Relaxed structures: SrSnP2O8

In SrSnP2O8, every P atom was replaced by N or Sb. Each began in the structure of SrSnP2O8, and the atoms and the lattice relaxed within its symmetry.

SrSnP2O8 (C2/m), relaxed in HSE06 (VASP):
{"group": "C2/m", "cell": {"a": 8.159, "b": 5.25, "c": 7.565, "beta": 92.74}, "sites": [["O", "4i", 0.2038, 0.5, 0.1012], ["O", "4i", 0.2406, 0, 0.5608], ["O", "8j", 0.0269, 0.2597, 0.2998], ["P", "4i", 0.1361, 0.5, 0.2818], ["Sn", "2c", 0, 0, 0.5], ["Sr", "2a", 0, 0, 0]]}

SrSnP2O8 (C2/m), relaxed in PBEsol (VASP):
{"group": "C2/m", "cell": {"a": 8.076, "b": 5.268, "c": 7.53, "beta": 93.2}, "sites": [["O", "4i", 0.2034, 0.5, 0.0991], ["O", "4i", 0.2465, 0, 0.554], ["O", "8j", 0.0205, 0.2582, 0.2955], ["P", "4i", 0.1326, 0.5, 0.2808], ["Sn", "2c", 0, 0, 0.5], ["Sr", "2a", 0, 0, 0]]}

SrSnN2O8 (C2/m), unstable to distortion according to a learned potential, relaxed in HSE06 (VASP):
{"group": "C2/m", "cell": {"a": 7.632, "b": 4.893, "c": 7.566, "beta": 95.77}, "sites": [["N", "4i", 0.1238, 0.5, 0.2874], ["O", "4i", 0.1935, 0.5, 0.1355], ["O", "4i", 0.232, 0.5, 0.4395], ["O", "8j", 0.0144, 0.2708, 0.2906], ["Sn", "2c", 0, 0, 0.5], ["Sr", "2a", 0, 0, 0]]}

SrSnN2O8 (C2/m), unstable to distortion according to a learned potential, relaxed in PBEsol (VASP):
{"group": "C2/m", "cell": {"a": 7.609, "b": 4.934, "c": 7.52, "beta": 96.23}, "sites": [["N", "4i", 0.1219, 0.5, 0.2853], ["O", "4i", 0.1923, 0.5, 0.1343], ["O", "4i", 0.2266, 0.5, 0.4427], ["O", "8j", 0.0073, 0.2688, 0.2862], ["Sn", "2c", 0, 0, 0.5], ["Sr", "2a", 0, 0, 0]]}

SrSnSb2O8 (C2/m), relaxed in HSE06 (VASP):
{"group": "C2/m", "cell": {"a": 8.408, "b": 5.905, "c": 7.642, "beta": 92.21}, "sites": [["O", "4i", 0.2064, 0.5, 0.0567], ["O", "4i", 0.2388, 0, 0.5171], ["O", "8j", 0.0048, 0.2333, 0.2966], ["Sb", "4i", 0.1297, 0.5, 0.2791], ["Sn", "2c", 0, 0, 0.5], ["Sr", "2a", 0, 0, 0]]}

SrSnSb2O8 (C2/m), relaxed in PBEsol (VASP):
{"group": "C2/m", "cell": {"a": 7.923, "b": 5.986, "c": 7.564, "beta": 94.33}, "sites": [["O", "4i", 0.188, 0.5, 0.0415], ["O", "4i", 0.2442, 0.5, 0.488], ["O", "8j", 0.0126, 0.2258, 0.7124], ["Sb", "4i", 0.1102, 0.5, 0.2682], ["Sn", "2c", 0, 0, 0.5], ["Sr", "2a", 0, 0, 0]]}
